Tetragonal Ca3Zr2S4Te3 from first principles

Ca3Zr2S4Te3 was derived from Ba3Zr2S4Te3 (I4mm; itself made from Ba3Zr2S7 by substitution) by replacing Ba by Ca.

Method
VASP relaxed the cell in PBE, with PBE PAW potentials (S, Ca_sv, Zr_sv, Te), a 520 eV cutoff, Gaussian smearing of 0.1 eV. A copy was also relaxed with the machine-learned potential MACE-MPA-0.

Computing times, on virtual CPUs of a shared server
Method | k-points | One run
PBE (VASP) | 7×7×7 | 3.5 min on 6 CPUs
MACE-MPA-0 | n/a | under 1 s on 1 CPU
One run is the wall time to compute the 12-atom cell from scratch, at fixed geometry with those k-points, plus any analysis of its bands, orbitals and charges, which differs between methods.

A machine-learned potential finds that this structure, once disturbed, distorts and gains at least 174 meV per atom. The density of states is a broadened average over interpolated bands, and can be 20% or more from the value at the Fermi level itself. The orbitals' densities at the program's own Fermi level add up to more than the PBE density of states. Two such values in three are over 10% too low, and some by half. The formation energy's elemental references include the S8 molecule.

Structure
The crystal is tetragonal (I4mm). Its primitive cell in fractional coordinates:
a, b, c = 4.935, 4.935, 14.979 Å; α, β, γ = 99.48°, 80.52°, 90°
S 0.5986 0.9014 0.8027
S 0.0986 0.4014 0.8027
S 0.5138 0.4862 0.9724
S 0.6928 0.3072 0.6145
Zr 0.4318 0.5682 0.1364
Zr 0.6113 0.3887 0.7774
Te 0.2743 0.7257 0.4513
Te 0.3849 0.1151 0.2302
Te 0.8849 0.6151 0.2302
Ca 0.1733 0.8267 0.6534
Ca 0.7914 0.2086 0.4172
Ca 0.0442 0.9558 0.9116

Properties
Formation energy (eV/atom): PBE gives −1.276, MACE-MPA-0 gives −1.300
Volume per atom (Å³): PBE gives 29.57, MACE-MPA-0 gives 29.64
Density of states within 0.4 eV of E_F (states/eV per atom): PBE gives 0.24

It has no band gap in PBE, and the states at the Fermi level are mainly Zr d and Te p.

Stability
At 0 K, MACE-MPA-0 finds it unstable, with imaginary vibration at the zone centre (down to 79i cm⁻¹).